Relaxed structures: ZrC

Superlattices of ZrC and TaC were built with (001) interfaces. Each has n planes of Zr and then n of Ta, and n was varied. Each stands free: its atoms and lattice relaxed, so the two kinds of layer share one in-plane lattice. The two pure crystals are given unstrained, in the same structure.

ZrC (Fm-3m), relaxed in rev-vdW-DF2 (VASP):
{"group": "Fm-3m", "cell": {"a": 4.696}, "sites": [["C", "4b", 0, 0, 0.5], ["Zr", "4a", 0, 0, 0]]}

ZrTaC2 (P4/mmm), 1 + 1 superlattice, relaxed in rev-vdW-DF2 (VASP):
{"group": "P4/mmm", "cell": {"a": 3.237, "c": 4.552}, "sites": [["C", "1b", 0, 0, 0.5], ["C", "1c", 0.5, 0.5, 0], ["Ta", "1a", 0, 0, 0], ["Zr", "1d", 0.5, 0.5, 0.5]]}

TaC (Fm-3m), relaxed in rev-vdW-DF2 (VASP):
{"group": "Fm-3m", "cell": {"a": 4.466}, "sites": [["C", "4b", 0, 0, 0.5], ["Ta", "4a", 0, 0, 0]]}
